Relaxed structures: SrPtPb

The crystal structure of SrPtPb was changed from P213 to P-6m2 or P63/mmc. The composition was held, and the atoms and the lattice relaxed within each structure's symmetry.

SrPtPb (P-6m2), unstable to distortion according to a learned potential, relaxed in PBEsol (VASP):
{"group": "P-6m2", "cell": {"a": 4.741, "c": 4.05}, "sites": [["Pb", "1f", "2/3", "1/3", 0.5], ["Pt", "1d", "1/3", "2/3", 0.5], ["Sr", "1a", 0, 0, 0]]}

SrPtPb (P63/mmc), unstable to distortion according to a learned potential, relaxed in PBEsol (VASP) (doubtful: it relaxed to a cell whose proportions differ from the given one's by over 8%):
{"group": "P6_3/mmc", "cell": {"a": 4.839, "c": 7.441}, "sites": [["Pb", "2d", "1/3", "2/3", 0.75], ["Pt", "2c", "1/3", "2/3", 0.25], ["Sr", "2a", 0, 0, 0]]}
